Relaxed structures: Ba2AgAu4Sb3

A uniaxial stress strained Ba2AgAu4Sb3 along [110]. Positive strain is tensile. Indices refer to the conventional cell of the ordered crystal (P-4m2). The atoms and the rest of the lattice relaxed, so that the only stress is the imposed one.

Ba2AgAu4Sb3 (P-4m2), relaxed in PBEsol (VASP):
{"group": "P-4m2", "cell": {"a": 4.775, "c": 10.995}, "sites": [["Ag", "1a", 0, 0, 0], ["Au", "1c", 0.5, 0.5, 0.5], ["Au", "1d", 0, 0, 0.5], ["Au", "2g", 0, 0.5, 0.8747], ["Ba", "2g", 0, 0.5, 0.2534], ["Sb", "1b", 0.5, 0.5, 0], ["Sb", "2g", 0, 0.5, 0.6306]]}

Ba2AgAu4Sb3 (P-4m2), +0.75% uniaxial strain along [110], relaxed in r2SCAN (VASP):
{"group": "C222", "cell": {"a": 6.842, "b": 6.908, "c": 11.019}, "sites": [["Ag", "2a", 0, 0, 0], ["Au", "2c", 0, 0.5, 0.5], ["Au", "2d", 0, 0, 0.5], ["Au", "4k", 0.25, 0.25, 0.1242], ["Ba", "4k", 0.25, 0.25, 0.7442], ["Sb", "2b", 0, 0.5, 0], ["Sb", "4k", 0.25, 0.25, 0.3703]]}

Ba2AgAu4Sb3 (P-4m2), +0.75% uniaxial strain along [110], relaxed in PBEsol (VASP):
{"group": "C222", "cell": {"a": 6.736, "b": 6.803, "c": 10.959}, "sites": [["Ag", "2a", 0, 0, 0], ["Au", "2c", 0, 0.5, 0.5], ["Au", "2d", 0, 0, 0.5], ["Au", "4k", 0.25, 0.25, 0.1248], ["Ba", "4k", 0.25, 0.25, 0.7463], ["Sb", "2b", 0, 0.5, 0], ["Sb", "4k", 0.25, 0.25, 0.3697]]}

Ba2AgAu4Sb3 (P-4m2), +1.5% uniaxial strain along [110], relaxed in r2SCAN (VASP):
{"group": "C222", "cell": {"a": 6.825, "b": 6.96, "c": 10.984}, "sites": [["Ag", "2a", 0, 0, 0], ["Au", "2c", 0, 0.5, 0.5], ["Au", "2d", 0, 0, 0.5], ["Au", "4k", 0.25, 0.25, 0.1235], ["Ba", "4k", 0.25, 0.25, 0.744], ["Sb", "2b", 0, 0.5, 0], ["Sb", "4k", 0.25, 0.25, 0.3704]]}

Ba2AgAu4Sb3 (P-4m2), +1.5% uniaxial strain along [110], relaxed in PBEsol (VASP):
{"group": "C222", "cell": {"a": 6.72, "b": 6.854, "c": 10.921}, "sites": [["Ag", "2a", 0, 0, 0], ["Au", "2c", 0, 0.5, 0.5], ["Au", "2d", 0, 0, 0.5], ["Au", "4k", 0.25, 0.25, 0.1241], ["Ba", "4k", 0.25, 0.25, 0.7461], ["Sb", "2b", 0, 0.5, 0], ["Sb", "4k", 0.25, 0.25, 0.3699]]}

Ba2AgAu4Sb3 (P-4m2), +2.25% uniaxial strain along [110], relaxed in r2SCAN (VASP):
{"group": "C222", "cell": {"a": 6.807, "b": 7.011, "c": 10.951}, "sites": [["Ag", "2a", 0, 0, 0], ["Au", "2c", 0, 0.5, 0.5], ["Au", "2d", 0, 0, 0.5], ["Au", "4k", 0.25, 0.25, 0.1229], ["Ba", "4k", 0.25, 0.25, 0.744], ["Sb", "2b", 0, 0.5, 0], ["Sb", "4k", 0.25, 0.25, 0.3706]]}

Ba2AgAu4Sb3 (P-4m2), +2.25% uniaxial strain along [110], relaxed in PBEsol (VASP):
{"group": "C222", "cell": {"a": 6.705, "b": 6.904, "c": 10.884}, "sites": [["Ag", "2a", 0, 0, 0], ["Au", "2c", 0, 0.5, 0.5], ["Au", "2d", 0, 0, 0.5], ["Au", "4k", 0.25, 0.25, 0.1235], ["Ba", "4k", 0.25, 0.25, 0.7459], ["Sb", "2b", 0, 0.5, 0], ["Sb", "4k", 0.25, 0.25, 0.3702]]}

Ba2AgAu4Sb3 (P-4m2), +2.25% uniaxial strain along [110], other dimensions held, relaxed in r2SCAN (VASP):
{"group": "C222", "cell": {"a": 6.857, "b": 7.011, "c": 11.058}, "sites": [["Ag", "2a", 0, 0, 0], ["Au", "2c", 0, 0.5, 0.5], ["Au", "2d", 0, 0, 0.5], ["Au", "4k", 0.25, 0.25, 0.1235], ["Ba", "4k", 0.25, 0.25, 0.7433], ["Sb", "2b", 0, 0.5, 0], ["Sb", "4k", 0.25, 0.25, 0.3706]]}

Ba2AgAu4Sb3 (P-4m2), +2.25% uniaxial strain along [110], other dimensions held, relaxed in PBEsol (VASP):
{"group": "C222", "cell": {"a": 6.752, "b": 6.904, "c": 10.997}, "sites": [["Ag", "2a", 0, 0, 0], ["Au", "2c", 0, 0.5, 0.5], ["Au", "2d", 0, 0, 0.5], ["Au", "4k", 0.25, 0.25, 0.1241], ["Ba", "4k", 0.25, 0.25, 0.7455], ["Sb", "2b", 0, 0.5, 0], ["Sb", "4k", 0.25, 0.25, 0.3702]]}
